Relaxed structures: Pd2Al3

Shear strain was applied to Pd2Al3 between [0001] and [11-20]. The strain is the decrease of the right angle between them, in hundredths of a radian. Only the atoms relaxed in the strained cells.

Pd2Al3 (P-3m1), relaxed in N12 (VASP):
{"group": "P-3m1", "cell": {"a": 4.198, "c": 5.142}, "sites": [["Al", "1a", 0, 0, 0], ["Al", "2d", "1/3", "2/3", 0.6422], ["Pd", "2d", "1/3", "2/3", 0.1537]]}

Pd2Al3 (P-3m1), +1.12% shear strain between [0001] and [11-20], relaxed in r2SCAN (VASP):
{"group": "P-1", "cell": {"a": 4.218, "b": 4.218, "c": 5.158, "alpha": 90.32, "beta": 90.32, "gamma": 120.0}, "sites": [["Al", "1a", 0, 0, 0], ["Al", "2i", 0.3324, 0.6656, 0.6458], ["Pd", "2i", 0.3344, 0.6678, 0.1571]]}

Pd2Al3 (P-3m1), +1.12% shear strain between [0001] and [11-20], relaxed in PBEsol (VASP):
{"group": "P-1", "cell": {"a": 4.208, "b": 4.208, "c": 5.146, "alpha": 90.32, "beta": 90.32, "gamma": 120.0}, "sites": [["Al", "1a", 0, 0, 0], ["Al", "2i", 0.3324, 0.6656, 0.6453], ["Pd", "2i", 0.3345, 0.6678, 0.1556]]}

Pd2Al3 (P-3m1), +1.12% shear strain between [0001] and [11-20], relaxed in N12 (VASP):
{"group": "P-1", "cell": {"a": 4.198, "b": 4.198, "c": 5.142, "alpha": 90.32, "beta": 90.32, "gamma": 120.0}, "sites": [["Al", "1a", 0, 0, 0], ["Al", "2i", 0.3325, 0.6657, 0.6421], ["Pd", "2i", 0.3346, 0.6679, 0.1536]]}

Pd2Al3 (P-3m1), +2.25% shear strain between [0001] and [11-20], relaxed in r2SCAN (VASP):
{"group": "P-1", "cell": {"a": 4.218, "b": 4.218, "c": 5.159, "alpha": 90.64, "beta": 90.64, "gamma": 120.0}, "sites": [["Al", "1a", 0, 0, 0], ["Al", "2i", 0.3315, 0.6645, 0.6458], ["Pd", "2i", 0.3356, 0.6689, 0.1571]]}

Pd2Al3 (P-3m1), +2.25% shear strain between [0001] and [11-20], relaxed in PBEsol (VASP):
{"group": "P-1", "cell": {"a": 4.208, "b": 4.208, "c": 5.146, "alpha": 90.64, "beta": 90.64, "gamma": 120.0}, "sites": [["Al", "1a", 0, 0, 0], ["Al", "2i", 0.3314, 0.6645, 0.6453], ["Pd", "2i", 0.3356, 0.669, 0.1556]]}

Pd2Al3 (P-3m1), +2.25% shear strain between [0001] and [11-20], relaxed in N12 (VASP):
{"group": "P-1", "cell": {"a": 4.198, "b": 4.198, "c": 5.142, "alpha": 90.64, "beta": 90.64, "gamma": 120.0}, "sites": [["Al", "1a", 0, 0, 0], ["Al", "2i", 0.3348, 0.6663, 0.6429], ["Pd", "2i", 0.3336, 0.668, 0.1549]]}

Pd2Al3 (P-3m1), +3.38% shear strain between [0001] and [11-20], relaxed in r2SCAN (VASP):
{"group": "P-1", "cell": {"a": 4.218, "b": 4.218, "c": 5.159, "alpha": 90.97, "beta": 90.97, "gamma": 119.99}, "sites": [["Al", "1a", 0, 0, 0], ["Al", "2i", 0.3307, 0.6634, 0.6458], ["Pd", "2i", 0.3366, 0.67, 0.1571]]}

Pd2Al3 (P-3m1), +3.38% shear strain between [0001] and [11-20], relaxed in PBEsol (VASP):
{"group": "P-1", "cell": {"a": 4.208, "b": 4.208, "c": 5.147, "alpha": 90.97, "beta": 90.97, "gamma": 119.99}, "sites": [["Al", "1a", 0, 0, 0], ["Al", "2i", 0.3306, 0.6633, 0.6453], ["Pd", "2i", 0.3368, 0.6701, 0.1556]]}

Pd2Al3 (P-3m1), +3.38% shear strain between [0001] and [11-20], relaxed in N12 (VASP):
{"group": "P-1", "cell": {"a": 4.198, "b": 4.198, "c": 5.143, "alpha": 90.97, "beta": 90.97, "gamma": 119.99}, "sites": [["Al", "1a", 0, 0, 0], ["Al", "2i", 0.334, 0.6651, 0.6429], ["Pd", "2i", 0.3348, 0.6693, 0.1548]]}
